Relaxed structures: ZrSi

Biaxial strain was applied to ZrSi in the (0001) plane. Positive strain is tensile. The atoms and the rest of the lattice relaxed, so that the only stress is the imposed one.

ZrSi (P63/mmc), relaxed in PBEsol (Quantum ESPRESSO):
{"group": "P6_3/mmc", "cell": {"a": 3.69, "c": 6.802}, "sites": [["Si", "2c", "1/3", "2/3", 0.25], ["Zr", "2a", 0, 0, 0]]}

ZrSi (P63/mmc), -1.6% biaxial strain in the (0001) plane, relaxed in PBEsol (Quantum ESPRESSO):
{"group": "P6_3/mmc", "cell": {"a": 3.631, "c": 6.9}, "sites": [["Si", "2c", "1/3", "2/3", 0.25], ["Zr", "2a", 0, 0, 0]]}

ZrSi (P63/mmc), -0.8% biaxial strain in the (0001) plane, relaxed in PBEsol (Quantum ESPRESSO):
{"group": "P6_3/mmc", "cell": {"a": 3.66, "c": 6.85}, "sites": [["Si", "2c", "1/3", "2/3", 0.25], ["Zr", "2a", 0, 0, 0]]}

ZrSi (P63/mmc), +0.8% biaxial strain in the (0001) plane, relaxed in PBEsol (Quantum ESPRESSO):
{"group": "P6_3/mmc", "cell": {"a": 3.719, "c": 6.758}, "sites": [["Si", "2c", "1/3", "2/3", 0.25], ["Zr", "2a", 0, 0, 0]]}

ZrSi (P63/mmc), +1.6% biaxial strain in the (0001) plane, relaxed in PBEsol (Quantum ESPRESSO):
{"group": "P6_3/mmc", "cell": {"a": 3.749, "c": 6.716}, "sites": [["Si", "2c", "1/3", "2/3", 0.25], ["Zr", "2a", 0, 0, 0]]}

ZrSi (P63/mmc), +1.6% biaxial strain in the (0001) plane, other dimensions held, relaxed in PBEsol (Quantum ESPRESSO):
{"group": "P6_3/mmc", "cell": {"a": 3.749, "c": 6.802}, "sites": [["Si", "2c", "1/3", "2/3", 0.25], ["Zr", "2a", 0, 0, 0]]}
